Computed properties of Pt2Pb5 (R-3m)

This crystal was derived from Pt2Sn5 (R-3m) by replacing Sn by Pb.

Method
We optimised the atoms and lattice with plane-wave r2SCAN, keeping the symmetry. For comparison we relaxed it with the hybrid HSE06, PBEsol and the hybrid HISS+SOC.

Computing times, on virtual CPUs of a shared Intel Xeon server
Method | k-points | One run
r2SCAN | 9×9×9 | 3.7 min on 1 CPU
PBEsol | 9×9×9 | 2.7 min on 1 CPU
r2SCAN+rVV10 | 9×9×9 | 2.1 min on 1 CPU
HSE06 | 7×7×7 | 2.8 min on 8 CPUs
HISS+SOC | 7×7×7 | 8.5 min on 16 CPUs
One run is the wall time to compute the 7-atom cell from scratch, at fixed geometry with those k-points, plus any analysis of its bands, orbitals and charges, which differs between methods.

HSE06 tends to make a metal's bands too wide and its moments too large, so a GGA is often nearer to measurement. HISS+SOC tends to make a metal's bands too wide and its moments too large, so a GGA is often nearer to measurement. HISS is a doubly range-separated hybrid on PBE, with exact exchange only at middle range. The density of states is a broadened average over interpolated bands, and can be 20% or more from the value at the Fermi level itself.

Structure
The crystal is trigonal (R-3m). Its primitive cell in extended XYZ format, in Å:
7
Lattice="-4.7426 0 0 2.3713 -4.1072 0 2.3713 1.3691 9.6946" pbc="T T T"
Pb 0 0 0
Pb 0 0 5.862
Pb 0 -2.738 3.833
Pb -2.371 -1.369 1.798
Pb 2.371 -1.369 7.897
Pt 0 0 2.97
Pt 0 -2.738 6.724

Stability
At 0 K, PBEsol finds no imaginary vibration at the zone centre.

Properties
Property | Method and value
Formation energy (eV/atom) | r2SCAN gives −0.167, HSE06 gives −0.178, PBEsol gives −0.091
Volume per atom (Å³) | r2SCAN gives 26.98, HSE06 gives 26.73, PBEsol gives 26.36, HISS+SOC gives 26.42
Bulk modulus (GPa) | r2SCAN gives 67, HSE06 gives 67, PBEsol gives 70
Density of states at E_F (states/eV per atom) | r2SCAN gives 0.48, HSE06 gives 0.48, PBEsol gives 0.50, HISS+SOC gives 0.45
Shear modulus (GPa) | r2SCAN gives 15, HSE06 gives 19, PBEsol gives 17
Debye temperature from elasticity (K) | r2SCAN gives 125, HSE06 gives 138, PBEsol gives 131
Highest phonon at Γ (cm⁻¹) | PBEsol gives 112

It has no band gap in r2SCAN. It has none in HSE06 or HISS+SOC either.